Relaxed structures: VW

Biaxial strain was applied to VW in the (001) plane. Positive strain is tensile. Indices refer to the conventional cell of the ordered crystal (Cmmm). On the cubic axes of the simpler crystal in which V and W aren't told apart, (001) is of the type {110}. The atoms and the rest of the lattice relaxed, so that the only stress is the imposed one.

VW (Cmmm), -1.5% biaxial strain in the (001) plane, relaxed in PBE (Quantum ESPRESSO):
{"group": "Cmmm", "cell": {"a": 3.051, "b": 4.384, "c": 4.366}, "sites": [["V", "2a", 0, 0, 0], ["W", "2c", 0, 0.5, 0.5]]}

VW (Cmmm), -3% biaxial strain in the (001) plane, relaxed in PBE (Quantum ESPRESSO):
{"group": "Cmmm", "cell": {"a": 3.005, "b": 4.317, "c": 4.443}, "sites": [["V", "2a", 0, 0, 0], ["W", "2c", 0, 0.5, 0.5]]}

VW (Cmmm), -4.5% biaxial strain in the (001) plane, relaxed in PBE (Quantum ESPRESSO):
{"group": "Cmmm", "cell": {"a": 2.958, "b": 4.251, "c": 4.513}, "sites": [["V", "2a", 0, 0, 0], ["W", "2c", 0, 0.5, 0.5]]}

VW (Cmmm), -4.5% biaxial strain in the (001) plane, other dimensions held, relaxed in PBE (Quantum ESPRESSO):
{"group": "Cmmm", "cell": {"a": 2.958, "b": 4.251, "c": 4.292}, "sites": [["V", "2a", 0, 0, 0], ["W", "2c", 0, 0.5, 0.5]]}
